Relaxed structures: Ti2HfCN2

Films of Ti2HfCN2 were cut with (001) or (010) faces. Each has the bulk's composition, and bare surfaces. Indices refer to the conventional cell of the ordered crystal (Immm). The in-plane lattice was held at the bulk's, and all atoms relaxed.

The (001) surface of Ti2HfCN2 (Immm), 13.9 Å film, relaxed in PBE (VASP):
18
Lattice="4.434 0 0 0 3.0959 0 0 0 25.4286" pbc="T T F"
N 0 1.548 6.559
Ti 2.217 1.548 6.695
Hf 0 0 8.01
C 2.217 0 8.044
Ti 2.217 1.548 9.614
N 0 1.548 9.678
N 2.217 0 11.138
Ti 0 0 11.185
C 0 1.548 12.714
Hf 2.217 1.548 12.714
Ti 0 0 14.243
N 2.217 0 14.29
N 0 1.548 15.751
Ti 2.217 1.548 15.815
Hf 0 0 17.419
C 2.217 0 17.385
Ti 2.217 1.548 18.733
N 0 1.548 18.869
